Crystal record: Bi2GaAlSb4 (I-42m)

This crystal was derived from In2GaAlSb4 (I-42m; itself made from InAlSb2 by substitution) by replacing In by Bi.

How was it computed?
We optimised the atoms and lattice with plane-wave r2SCAN in VASP, keeping the symmetry. For comparison we relaxed it with PBEsol (Quantum ESPRESSO) and the machine-learned potential PET-MAD-S 1.6.

Computing times, on virtual CPUs of a shared Intel Xeon server
Method | k-points | One run
r2SCAN (VASP) | 8×8×8 | not given
r2SCAN (GPAW) | 8×8×8 | 9.1 min on 8 CPUs
PBEsol (Quantum ESPRESSO) | 8×8×8 | not given
PET-MAD-S 1.6 | n/a | under 1 s on 1 CPU
One run is the wall time to compute the 8-atom cell from scratch, at fixed geometry with those k-points, plus any analysis of its bands, orbitals and charges, which differs between methods.

A machine-learned potential finds that this structure, once disturbed, distorts and gains at least 100 meV per atom. The density of states is a broadened average over interpolated bands, and can be 20% or more from the value at the Fermi level itself.

Where are the atoms?
The crystal is tetragonal (I-42m). Its primitive cell in POSCAR format:
Bi2GaAlSb4
1.0
-3.1931 3.1931 7.052
3.1931 -3.1931 7.052
3.1931 3.1931 -7.052
Al Ga Bi Sb
1 1 2 4
Direct
0.5 0.5 0
0 0 0
0.25 0.75 0.5
0.75 0.25 0.5
0.3534 0.3534 0.4991
0.1457 0.6466 0
0.8543 0.8543 0.5009
0.6466 0.1457 0

What is known of its stability?
At 0 K, local-orbital LDA in the program CP2K finds no imaginary vibration at the zone centre, though PET-MAD-S 1.6 finds it unstable against strain. In r2SCAN it is unstable against its elements.

What does the calculation predict?
Property | r2SCAN | PBEsol | PET-MAD-S 1.6
Formation energy (eV/atom) | 0.097 | 0.166 | 0.103
Volume per atom (Å³) | 35.95 | 35.21 | 35.70
Density of states within 0.4 eV of E_F (states/eV per atom) | 0.31 | 0.38 | n/a

It has no band gap in r2SCAN.